Crystal record: Ba2LuInO5 (Cm)

This crystal was derived from Sr2Sc2O5 (C2/m) by replacing Sr by Ba, then replacing Sc by Lu, then replacing 50% of the Lu by In in an ordered pattern.

Method
We optimised the atoms and lattice with plane-wave HSE06 in VASP, keeping the symmetry. For comparison we relaxed it with r2SCAN (VASP) and the machine-learned potential SevenNet-l3i5+D3(BJ).

Computing times, on virtual CPUs of a shared Intel Xeon server
Method | k-points | One run
HSE06 (VASP) | 3×3×2 | 9.4 min on 12 CPUs
r2SCAN (VASP) | 6×6×4 | 4 min on 4 CPUs
mBJ (VASP) | 6×6×4 | 4.5 min on 4 CPUs
MGGAC (VASP) | 6×6×4 | 5.2 min on 2 CPUs
DD-RSH-CAM (VASP) | 3×3×2 | 3 min on 16 CPUs
SevenNet-l3i5+D3(BJ) | n/a | under 1 s on 1 CPU
One run is the wall time to compute the 9-atom cell from scratch, at fixed geometry with those k-points, plus any analysis of its bands, orbitals and charges, which differs between methods. One run of DD-RSH-CAM (VASP) leaves out the run for its permittivity. Semilocal runs correct the energies, forces and stresses of HSE06 (VASP) for a coarse k-mesh, and a single run's time leaves them out.

The HSE06 k-mesh is coarse, which can put its gap about 0.1 eV off.

Properties
Property | HSE06 | r2SCAN | SevenNet-l3i5+D3(BJ)
Band gap (eV) | 4.08 | 3.19 | n/a
Formation energy (eV/atom) | −2.637 | −2.824 | −2.656
Volume per atom (Å³) | 17.55 | 17.47 | 17.61
Bulk modulus (GPa) | n/a | n/a | 75
Harmonic-mean electron mass (m_e) | n/a | 0.417 | n/a

In HSE06 the gap is indirect; the conduction edge is mainly In s, O s and O p. The hybrid DD-RSH-CAM in the program VASP disagrees on the band gap, giving 5.30 eV.

Stability
At 0 K, SevenNet-l3i5+D3(BJ) finds no imaginary vibration in a supercell of 72 atoms.

Structure
The crystal is monoclinic (Cm). Its primitive cell in JSON:
{"lattice_angstrom": [[6.0377, -2.1864, 0.1379], [6.0377, 2.1864, 0.1379], [-2.3303, 0.0, 5.9283]], "species": ["O", "O", "O", "O", "O", "In", "Lu", "Ba", "Ba"], "fractional": [[0.0041, 0.0041, 0.9999], [0.1509, 0.1509, 0.5598], [0.8453, 0.8453, 0.441], [0.3339, 0.3339, 0.0606], [0.6643, 0.6643, 0.9358], [0.1438, 0.1438, 0.8756], [0.8532, 0.8532, 0.1211], [0.3896, 0.3896, 0.6769], [0.6149, 0.6149, 0.3292]]}